Relaxed structures: ScIr

In ScIr, a fraction x of the Sc atoms was replaced by Al. Every composition used one cell of 8 atoms with 4 of these sites, and the atoms and the lattice relaxed.

ScIr (Pm-3m), relaxed in PBEsol (VASP):
{"group": "Pm-3m", "cell": {"a": 3.191}, "sites": [["Ir", "1a", 0, 0, 0], ["Sc", "1b", 0.5, 0.5, 0.5]]}

ScAlIr2 (P4/mmm), relaxed in PBEsol (VASP):
{"group": "P4/mmm", "cell": {"a": 4.317, "c": 3.162}, "sites": [["Al", "1d", 0.5, 0.5, 0.5], ["Ir", "2f", 0, 0.5, 0], ["Sc", "1b", 0, 0, 0.5]]}

ScAlIr2 (P4/mmm), relaxed in LDA (GPAW):
{"group": "P4/mmm", "cell": {"a": 4.275, "c": 3.145}, "sites": [["Al", "1d", 0.5, 0.5, 0.5], ["Ir", "2f", 0, 0.5, 0], ["Sc", "1b", 0, 0, 0.5]]}
